Relaxed structures: ZnSiP2

Films of ZnSiP2 with (11-20) faces were cut to different thicknesses. Each has the bulk's composition, and bare surfaces. Indices refer to the conventional cell of the ordered crystal (R3m). The in-plane lattice was held at the bulk's, and all atoms relaxed.

The (11-20) surface of ZnSiP2 (R3m), 5.7 Å film, relaxed in PBEsol (Quantum ESPRESSO):
12
Lattice="6.5017 0.0005 0 -2.1867 6.1532 0 0 0 16.7747" pbc="T T F"
P 5.362 0.727 6.154
P 1.082 3.899 6.467
Zn -1.014 2.898 6.865
Si 1.4 6.031 7.058
Zn 6.156 0.15 8.387
P 2.004 0.895 8.387
Si 2.075 3.245 8.387
P 4.167 3.985 8.387
Si 1.4 6.031 9.717
Zn -1.014 2.898 9.909
P 1.082 3.899 10.308
P 5.362 0.727 10.62

The (11-20) surface of ZnSiP2 (R3m), 7.5 Å film, relaxed in PBEsol (Quantum ESPRESSO):
16
Lattice="6.5017 0.0005 0 -2.1867 6.1532 0 0 0 18.662" pbc="T T F"
P 5.339 0.749 5.998
P 1.101 3.877 6.561
Zn 5.48 2.844 6.956
Si 1.437 6.054 6.957
Zn 6.259 0.068 8.149
P 2.081 0.827 8.357
Si 2.174 3.179 8.395
P 4.235 3.94 8.503
P 5.328 0.864 10.159
Si 3.268 0.102 10.267
P 0.987 3.904 10.305
Zn 5.165 3.145 10.513
Si 2.531 2.978 11.705
Zn 4.387 5.921 11.706
P 2.194 0.801 12.101
P 4.246 3.825 12.664
